Computed properties of Tl2HgSiTe4 (I-42m)

The starting structure is a calculated one, made by putting other elements into a structure from the Materials Project or the Crystallography Open Database and relaxing it with the learned potential PET-OMat.

We optimised the atoms and lattice with plane-wave PBEsol in our DFT code, keeping the symmetry. We then ran the hybrid HSE06 (VASP) on the result. For comparison we relaxed it with the machine-learned potential PET-OMat-S.

Computing times, on virtual CPUs of a shared AMD EPYC server
Method | k-points | One run
PBEsol (our DFT code) | 5×5×5 | 35 s on 1 CPU
r2SCAN (VASP) | 5×5×5 | not given
TASK (VASP) | 5×5×5 | not given
HISS (our DFT code) | 3×3×3 | 94 s on 1 CPU
HSE06 (VASP) | 3×3×3 | not given
HSE06 (our DFT code) | 3×3×3 | 93 s on 1 CPU
PET-OMat-S | n/a | under 1 s on 1 CPU
One run is the wall time to compute the 8-atom cell from scratch, at fixed geometry with those k-points, plus any analysis of its bands, orbitals and charges, which differs between methods. Semilocal runs correct the energies, forces and stresses of HISS (our DFT code), HSE06 (VASP) and HSE06 (our DFT code) for a coarse k-mesh, and a single run's time leaves them out.

Spin-orbit coupling is left out of the properties listed below, though the crystal holds Hg, Te and Tl. The HSE06 k-mesh is coarse, which can put its gap about 0.1 eV off.

data_Tl2HgSiTe4
_symmetry_space_group_name_H-M 'I-42m'
_symmetry_Int_Tables_number 121
_cell_length_a 8.326
_cell_length_b 8.326
_cell_length_c 6.985
_cell_angle_alpha 90
_cell_angle_beta 90
_cell_angle_gamma 90
loop_
_atom_site_label
_atom_site_fract_x
_atom_site_fract_y
_atom_site_fract_z
Si1 0 0 0.5
Te1 0.3259 0.3259 0.2176
Hg1 0 0 0
Tl1 0 0.5 0

Method | Band gap (eV) | Formation energy (eV/atom) | Volume per atom (Å³) | Bulk modulus (GPa)
PBEsol | 0.16 | −0.179 | 30.26 | 27
HSE06 | 0.69 | n/a | n/a | n/a
PET-OMat-S | n/a | −0.221 | 33.44 | 20

TASK in the program VASP disagrees on the band gap, giving 0.98 eV.

The measured lattice constant a is 8.3929 Å (quoted by Selezen et al., 2024), while PBEsol gives 8.326 Å. The measured lattice constant c is 7.0396 Å (quoted by Selezen et al., 2024), while PBEsol gives 6.985 Å. The measured volume per atom is 30.99 Å³ (quoted by Selezen et al., 2024), while PBEsol gives 30.26 Å³.

At 0 K, PBEsol finds no imaginary vibration at the zone centre, though PET-OMat-S finds a vibration that is very soft or unstable.